Relaxed structures: Zr4FeNi

In Zr4FeNi, one Ni atom in 4 was replaced by Li, Co or Cu. All runs used one cell of 24 atoms, in which the atoms and the lattice relaxed.

Zr4FeNi (I422), relaxed in r2SCAN+rVV10:
{"group": "I422", "cell": {"a": 6.304, "c": 5.546}, "sites": [["Fe", "2a", 0, 0, 0], ["Ni", "2b", 0, 0, 0.5], ["Zr", "8j", 0.1741, 0.3259, 0.75]]}

Li substituting for Ni in Zr4FeNi (I422), 1 in 4, relaxed in r2SCAN:
{"group": "I422", "cell": {"a": 8.968, "c": 11.17}, "sites": [["Fe", "4c", 0, 0.5, 0], ["Fe", "4e", 0, 0, 0.2497], ["Li", "2b", 0, 0, 0.5], ["Ni", "2a", 0, 0, 0], ["Ni", "4d", 0, 0.5, 0.25], ["Zr", "16k", 0.0756, 0.2562, 0.3715], ["Zr", "16k", 0.0773, 0.249, 0.8764]]}

Li substituting for Ni in Zr4FeNi (I422), 1 in 4, relaxed in PBEsol:
{"group": "I422", "cell": {"a": 8.936, "c": 10.764}, "sites": [["Fe", "4c", 0, 0.5, 0], ["Fe", "4e", 0, 0, 0.2504], ["Li", "2b", 0, 0, 0.5], ["Ni", "2a", 0, 0, 0], ["Ni", "4d", 0, 0.5, 0.25], ["Zr", "16k", 0.0807, 0.2555, 0.3717], ["Zr", "16k", 0.0822, 0.2496, 0.8764]]}

Li substituting for Ni in Zr4FeNi (I422), 1 in 4, relaxed in r2SCAN+rVV10:
{"group": "I422", "cell": {"a": 8.95, "c": 11.085}, "sites": [["Fe", "4c", 0, 0.5, 0], ["Fe", "4e", 0, 0, 0.2498], ["Li", "2b", 0, 0, 0.5], ["Ni", "2a", 0, 0, 0], ["Ni", "4d", 0, 0.5, 0.25], ["Zr", "16k", 0.0767, 0.2559, 0.3715], ["Zr", "16k", 0.0783, 0.2492, 0.8764]]}

Li substituting for Ni in Zr4FeNi (I422), 1 in 4, relaxed in HSE06:
{"group": "I422", "cell": {"a": 8.892, "c": 11.37}, "sites": [["Fe", "4c", 0, 0.5, 0], ["Fe", "4e", 0, 0, 0.2508], ["Li", "2b", 0, 0, 0.5], ["Ni", "2a", 0, 0, 0], ["Ni", "4d", 0, 0.5, 0.25], ["Zr", "16k", 0.0724, 0.2549, 0.3716], ["Zr", "16k", 0.0743, 0.2495, 0.8765]]}

Co substituting for Ni in Zr4FeNi (I422), 1 in 4, relaxed in r2SCAN:
{"group": "I422", "cell": {"a": 8.912, "c": 11.219}, "sites": [["Co", "2b", 0, 0, 0.5], ["Fe", "4c", 0, 0.5, 0], ["Fe", "4e", 0, 0, 0.2464], ["Ni", "2a", 0, 0, 0], ["Ni", "4d", 0, 0.5, 0.25], ["Zr", "16k", 0.0739, 0.2472, 0.3755], ["Zr", "16k", 0.074, 0.2507, 0.8751]]}

Co substituting for Ni in Zr4FeNi (I422), 1 in 4, relaxed in PBEsol:
{"group": "I422", "cell": {"a": 8.867, "c": 10.883}, "sites": [["Co", "2b", 0, 0, 0.5], ["Fe", "4c", 0, 0.5, 0], ["Fe", "4e", 0, 0, 0.2459], ["Ni", "2a", 0, 0, 0], ["Ni", "4d", 0, 0.5, 0.25], ["Zr", "16k", 0.078, 0.2474, 0.3754], ["Zr", "16k", 0.0785, 0.2506, 0.8752]]}

Co substituting for Ni in Zr4FeNi (I422), 1 in 4, relaxed in r2SCAN+rVV10:
{"group": "I422", "cell": {"a": 8.89, "c": 11.159}, "sites": [["Co", "2b", 0, 0, 0.5], ["Fe", "4c", 0, 0.5, 0], ["Fe", "4e", 0, 0, 0.2463], ["Ni", "2a", 0, 0, 0], ["Ni", "4d", 0, 0.5, 0.25], ["Zr", "16k", 0.0745, 0.2472, 0.3755], ["Zr", "16k", 0.0746, 0.2507, 0.8751]]}

Co substituting for Ni in Zr4FeNi (I422), 1 in 4, relaxed in HSE06:
{"group": "I422", "cell": {"a": 8.855, "c": 11.352}, "sites": [["Co", "2b", 0, 0, 0.5], ["Fe", "4c", 0, 0.5, 0], ["Fe", "4e", 0, 0, 0.246], ["Ni", "2a", 0, 0, 0], ["Ni", "4d", 0, 0.5, 0.25], ["Zr", "16k", 0.0717, 0.2469, 0.3759], ["Zr", "16k", 0.0719, 0.2505, 0.8749]]}

Cu substituting for Ni in Zr4FeNi (I422), 1 in 4, relaxed in r2SCAN:
{"group": "I422", "cell": {"a": 8.975, "c": 11.087}, "sites": [["Cu", "2b", 0, 0, 0.5], ["Fe", "4c", 0, 0.5, 0], ["Fe", "4e", 0, 0, 0.2529], ["Ni", "2a", 0, 0, 0], ["Ni", "4d", 0, 0.5, 0.25], ["Zr", "16k", 0.0766, 0.249, 0.8751], ["Zr", "16k", 0.0768, 0.254, 0.3742]]}

Cu substituting for Ni in Zr4FeNi (I422), 1 in 4, relaxed in PBEsol:
{"group": "I422", "cell": {"a": 8.939, "c": 10.709}, "sites": [["Cu", "2b", 0, 0, 0.5], ["Fe", "4c", 0, 0.5, 0], ["Fe", "4e", 0, 0, 0.2527], ["Ni", "2a", 0, 0, 0], ["Ni", "4d", 0, 0.5, 0.25], ["Zr", "16k", 0.0814, 0.2534, 0.3741], ["Zr", "16k", 0.0816, 0.2494, 0.8753]]}

Cu substituting for Ni in Zr4FeNi (I422), 1 in 4, relaxed in r2SCAN+rVV10:
{"group": "I422", "cell": {"a": 8.958, "c": 10.995}, "sites": [["Cu", "2b", 0, 0, 0.5], ["Fe", "4c", 0, 0.5, 0], ["Fe", "4e", 0, 0, 0.2529], ["Ni", "2a", 0, 0, 0], ["Ni", "4d", 0, 0.5, 0.25], ["Zr", "16k", 0.0779, 0.2537, 0.3741], ["Zr", "16k", 0.0779, 0.2492, 0.8752]]}

Cu substituting for Ni in Zr4FeNi (I422), 1 in 4, relaxed in HISS:
{"group": "I422", "cell": {"a": 8.907, "c": 11.39}, "sites": [["Cu", "2b", 0, 0, 0.5], ["Fe", "4c", 0, 0.5, 0], ["Fe", "4e", 0, 0, 0.253], ["Ni", "2a", 0, 0, 0], ["Ni", "4d", 0, 0.5, 0.25], ["Zr", "16k", 0.0727, 0.2542, 0.3736], ["Zr", "16k", 0.0732, 0.2495, 0.8756]]}

Cu substituting for Ni in Zr4FeNi (I422), 1 in 4, relaxed in HSE06:
{"group": "I422", "cell": {"a": 8.904, "c": 11.303}, "sites": [["Cu", "2b", 0, 0, 0.5], ["Fe", "4c", 0, 0.5, 0], ["Fe", "4e", 0, 0, 0.2528], ["Ni", "2a", 0, 0, 0], ["Ni", "4d", 0, 0.5, 0.25], ["Zr", "16k", 0.0733, 0.2542, 0.3738], ["Zr", "16k", 0.0735, 0.2491, 0.8754]]}
